Ge2TeSe3 (P-3m1)

Ge2TeSe3 was modelled from Pt2SSe3 (P-3m1) by replacing Pt by Ti, then replacing Ti by Ge, then replacing S by Te.

rVV10: plane-wave DFT (our DFT code), gave the structure
HSE06: hybrid DFT (our DFT code), at the rVV10 geometry
LDA: plane-wave DFT (VASP), relaxed for itself

Computing times, on virtual CPUs of a shared AMD EPYC server
Method | k-points | One run
rVV10 (our DFT code) | 5×5×5 | 35 s on 1 CPU
LDA (VASP) | 5×5×5 | not given
HSE06 (our DFT code) | 5×5×5 | 76 s on 8 CPUs
One run is the wall time to compute the 12-atom cell from scratch, at fixed geometry with those k-points, plus any analysis of its bands, orbitals and charges, which differs between methods.

The cell's proportions changed by 25% as it relaxed. rVV10: This metal's shear constants change too much with the k-mesh or smearing to give. HSE06 tends to make a metal's bands too wide and its moments too large, so a GGA is often nearer to measurement. The density of states is a broadened average over interpolated bands, and can be 20% or more from the value at the Fermi level itself. The geometry comes from the rVV10 functional, which tends to make lattice constants too large, by up to about 3%.

{"space_group": "P-3m1 (No. 164)", "abc_angstrom": [8.008, 8.008, 5.282], "angles": [90, 90, 120], "sites": [["Te", "2d", 0.6667, 0.3333, 0.3326], ["Se", "6i", 0.1671, 0.3342, 0.2831], ["Ge", "1a", 0, 0, 0], ["Ge", "3e", 0, 0.5, 0]]}

Property | rVV10 | HSE06 | LDA
Formation energy (eV/atom) | −0.044 | n/a | −0.095
Volume per atom (Å³) | 24.44 | n/a | 21.95
Bulk modulus (GPa) | 54 | n/a | n/a
Density of states within 0.4 eV of E_F (states/eV per atom) | 0.59 | 0.46 | 0.50

It has no band gap in rVV10, and the states at the Fermi level are mainly Se p. It has none in HSE06 either. r2SCAN+rVV10 in our DFT code has no result, as it relaxes the crystal to another structure.